Relaxed structures: Ta2O5

In Ta2O5, one Ta atom in 8 was replaced by In or Sb. All runs used one cell of 28 atoms, in which the atoms and the lattice relaxed.

In substituting for Ta in Ta2O5 (C2/c), 1 in 8, spin-polarized, relaxed in HSE06:
28
Lattice="6.4239 -2.4618 0.0536 -1.3194 4.9386 5.4471 -1.3298 -4.9355 5.4419" pbc="T T T"
Ta 1.516 -1.267 1.397
O -0.278 -0.576 1.421
O 3.336 -2.159 2.05
O 0.856 -2.682 2.659
O 4.104 0.234 2.881
O 1.919 -0.381 3.36
O 5.387 -2.033 4.149
Ta 3.722 -1.362 4.062
Ta 0.76 -3.683 4.197
In 0.857 1.243 4.299
O 2.631 -2.822 4.852
O 2.761 2.197 4.857
O 0.176 -2.105 5.292
O 0.057 2.864 5.275
O 3.61 -5.149 5.613
O 3.628 -0.271 5.577
O 1.107 -4.565 6.122
O 1.146 0.377 6.251
Ta 3.071 1.233 6.737
Ta 2.912 -3.696 6.752
Ta 0.159 -1.14 6.851
O 4.712 -3.103 6.971
O 1.851 -2.155 7.533
O -0.493 -2.793 7.842
O 2.966 0.232 8.282
O 0.44 -0.319 8.893
Ta 2.268 -1.179 9.5
O 4.088 -1.822 9.577

In substituting for Ta in Ta2O5 (C2/c), 1 in 8, spin-polarized, relaxed in PBEsol:
28
Lattice="6.4474 -2.4343 0.0225 -1.35 4.8847 5.428 -1.3743 -4.915 5.4497" pbc="T T T"
O -0.331 -0.516 1.431
Ta 1.463 -1.203 1.465
O 3.296 -2.14 2.04
O 0.787 -2.722 2.617
O 4.34 0.224 2.825
O 1.879 -0.418 3.334
Ta 3.621 -1.292 3.992
O 5.306 -2.03 4.095
Ta 0.741 -3.667 4.198
In 0.797 1.152 4.234
O 2.57 -2.794 4.797
O 2.728 2.167 4.843
O 0.096 -2.129 5.28
O 0.072 2.771 5.333
O 3.609 -0.235 5.542
O 3.634 -5.109 5.566
O 1.109 -4.551 6.125
O 1.153 0.326 6.24
Ta 2.911 -3.72 6.728
Ta 3 1.238 6.725
O 4.684 -2.948 6.851
Ta 0.037 -1.132 6.85
O 1.824 -2.165 7.529
O -0.425 -2.722 7.87
O 2.948 0.174 8.248
O 0.415 -0.338 8.86
Ta 2.254 -1.255 9.453
O 4.054 -1.901 9.556

In substituting for Ta in Ta2O5 (C2/c), 1 in 8, spin-polarized, relaxed in r2SCAN:
28
Lattice="6.4286 -2.4569 0.0332 -1.3388 4.9257 5.4343 -1.3485 -4.9272 5.4334" pbc="T T T"
Ta 1.503 -1.261 1.385
O -0.283 -0.546 1.419
O 3.33 -2.149 2.032
O 0.83 -2.698 2.617
O 4.123 0.248 2.886
O 1.918 -0.396 3.342
O 5.373 -2.05 4.12
Ta 3.705 -1.357 4.057
Ta 0.737 -3.686 4.172
In 0.846 1.222 4.259
O 2.609 -2.823 4.826
O 2.746 2.179 4.833
O 0.14 -2.094 5.244
O 0.037 2.854 5.24
O 3.611 -5.153 5.618
O 3.625 -0.282 5.583
O 1.092 -4.554 6.103
O 1.135 0.376 6.235
Ta 2.89 -3.691 6.723
Ta 3.048 1.238 6.728
Ta 0.116 -1.135 6.814
O 4.682 -3.058 6.93
O 1.821 -2.147 7.505
O -0.483 -2.778 7.809
O 2.951 0.234 8.279
O 0.414 -0.321 8.874
O 4.052 -1.856 9.535
Ta 2.237 -1.19 9.478

Sb substituting for Ta in Ta2O5 (C2/c), 1 in 8, relaxed in HSE06:
28
Lattice="6.4108 -2.4261 0.0524 -1.3204 4.8586 5.3566 -1.3278 -4.8652 5.3608" pbc="T T T"
O 6.077 -2.935 1.376
Ta 1.451 -1.182 1.448
O 3.29 -2.081 2.033
O 0.788 -2.684 2.562
O 4.293 0.269 2.83
O 1.781 -0.334 3.367
Ta 3.688 -1.233 3.954
O -0.98 0.509 4.023
Ta 0.791 -3.633 4.125
Sb 0.838 1.181 4.229
O 2.64 -2.77 4.699
O 2.621 2.081 4.705
O 0.118 2.716 5.237
O 0.137 -2.169 5.256
O 3.627 -5.136 5.512
O 3.62 -0.25 5.511
O 1.137 -4.521 6.049
O 1.111 0.351 6.039
Ta 2.972 -3.629 6.629
Ta 2.998 1.228 6.649
O 4.74 -2.947 6.747
Ta 0.067 -1.292 6.878
O 1.973 -2.092 7.393
O -0.566 -2.729 7.923
O 2.971 0.264 8.199
O 0.477 -0.339 8.726
Ta 2.327 -1.229 9.307
O -2.311 0.527 9.371

Sb substituting for Ta in Ta2O5 (C2/c), 1 in 8, relaxed in PBEsol:
28
Lattice="6.4151 -2.4246 0.0423 -1.3292 4.8568 5.3477 -1.3367 -4.8614 5.35" pbc="T T T"
O 6.082 -2.907 1.369
Ta 1.45 -1.173 1.439
O 3.284 -2.071 2.015
O 0.781 -2.687 2.539
O 4.302 0.269 2.828
O 1.785 -0.353 3.359
Ta 3.68 -1.236 3.943
O -0.996 0.475 4.016
Ta 0.786 -3.64 4.111
Sb 0.826 1.175 4.214
O 2.632 -2.775 4.677
O 2.618 2.079 4.693
O 0.128 -2.16 5.227
O 0.092 2.726 5.207
O 3.63 -5.129 5.505
O 3.616 -0.244 5.504
O 1.135 -4.51 6.04
O 1.105 0.356 6.049
Ta 2.968 -3.616 6.611
Ta 2.995 1.242 6.638
O 4.736 -2.919 6.726
Ta 0.059 -1.281 6.858
O 1.961 -2.083 7.369
O -0.592 -2.737 7.879
O 2.966 0.267 8.19
O 0.468 -0.347 8.716
Ta 2.316 -1.235 9.286
O -2.325 0.508 9.356

Sb substituting for Ta in Ta2O5 (C2/c), 1 in 8, relaxed in r2SCAN:
28
Lattice="6.4154 -2.4238 0.0357 -1.3356 4.853 5.3493 -1.342 -4.859 5.3531" pbc="T T T"
O 6.078 -2.908 1.357
Ta 1.445 -1.175 1.43
O 3.284 -2.072 2.015
O 0.772 -2.692 2.528
O 4.3 0.278 2.837
O 1.775 -0.345 3.357
Ta 3.681 -1.235 3.947
O -0.993 0.483 4.016
Ta 0.779 -3.634 4.101
Sb 0.824 1.176 4.209
O 2.628 -2.774 4.677
O 2.61 2.073 4.686
O 0.116 -2.155 5.219
O 0.092 2.724 5.2
O 3.627 -5.138 5.516
O 3.616 -0.259 5.515
O 1.125 -4.509 6.038
O 1.097 0.355 6.034
Ta 2.961 -3.619 6.619
Ta 2.986 1.232 6.642
O 4.728 -2.919 6.722
Ta 0.048 -1.287 6.851
O 1.955 -2.082 7.368
O -0.597 -2.738 7.882
O 2.961 0.274 8.201
O 0.457 -0.345 8.713
Ta 2.308 -1.232 9.294
O -2.337 0.503 9.359
